Relaxed structures: VGeSi

A uniaxial stress strained VGeSi along [100]. Positive strain is tensile. Indices refer to the conventional cell of the ordered crystal (Fdd2). The atoms and the rest of the lattice relaxed, so that the only stress is the imposed one.

VGeSi (Fdd2), relaxed in r2SCAN (VASP):
{"group": "Fdd2", "cell": {"a": 4.639, "b": 8.482, "c": 8.227}, "sites": [["Ge", "8a", 0, 0, 0.0892], ["Si", "8a", 0, 0, 0.412], ["V", "8a", 0, 0, 0.7488]]}

VGeSi (Fdd2), -0.75% uniaxial strain along [100], relaxed in r2SCAN (VASP):
{"group": "Fdd2", "cell": {"a": 4.605, "b": 8.501, "c": 8.231}, "sites": [["Ge", "8a", 0, 0, 0.0896], ["Si", "8a", 0, 0, 0.4114], ["V", "8a", 0, 0, 0.749]]}

VGeSi (Fdd2), -0.75% uniaxial strain along [100], relaxed in PBEsol (GPAW):
{"group": "Fdd2", "cell": {"a": 4.61, "b": 8.521, "c": 8.168}, "sites": [["Ge", "8a", 0, 0, 0.0877], ["Si", "8a", 0, 0, 0.4134], ["V", "8a", 0, 0, 0.7489]]}

VGeSi (Fdd2), +0.75% uniaxial strain along [100], relaxed in r2SCAN (VASP):
{"group": "Fdd2", "cell": {"a": 4.674, "b": 8.464, "c": 8.222}, "sites": [["Ge", "8a", 0, 0, 0.0887], ["Si", "8a", 0, 0, 0.4127], ["V", "8a", 0, 0, 0.7486]]}

VGeSi (Fdd2), +0.75% uniaxial strain along [100], relaxed in PBEsol (GPAW):
{"group": "Fdd2", "cell": {"a": 4.679, "b": 8.481, "c": 8.159}, "sites": [["Ge", "8a", 0, 0, 0.0868], ["Si", "8a", 0, 0, 0.4147], ["V", "8a", 0, 0, 0.7485]]}

VGeSi (Fdd2), +1.5% uniaxial strain along [100], relaxed in r2SCAN (VASP):
{"group": "Fdd2", "cell": {"a": 4.709, "b": 8.446, "c": 8.218}, "sites": [["Ge", "8a", 0, 0, 0.0882], ["Si", "8a", 0, 0, 0.4133], ["V", "8a", 0, 0, 0.7485]]}

VGeSi (Fdd2), +1.5% uniaxial strain along [100], relaxed in PBEsol (GPAW):
{"group": "Fdd2", "cell": {"a": 4.714, "b": 8.462, "c": 8.155}, "sites": [["Ge", "8a", 0, 0, 0.0863], ["Si", "8a", 0, 0, 0.4153], ["V", "8a", 0, 0, 0.7484]]}

VGeSi (Fdd2), +1.5% uniaxial strain along [100], other dimensions held, relaxed in r2SCAN (VASP):
{"group": "Fdd2", "cell": {"a": 4.709, "b": 8.481, "c": 8.228}, "sites": [["Ge", "8a", 0, 0, 0.0884], ["Si", "8a", 0, 0, 0.4131], ["V", "8a", 0, 0, 0.7485]]}

VGeSi (Fdd2), +1.5% uniaxial strain along [100], other dimensions held, relaxed in PBEsol (GPAW):
{"group": "Fdd2", "cell": {"a": 4.714, "b": 8.501, "c": 8.163}, "sites": [["Ge", "8a", 0, 0, 0.0865], ["Si", "8a", 0, 0, 0.4151], ["V", "8a", 0, 0, 0.7484]]}
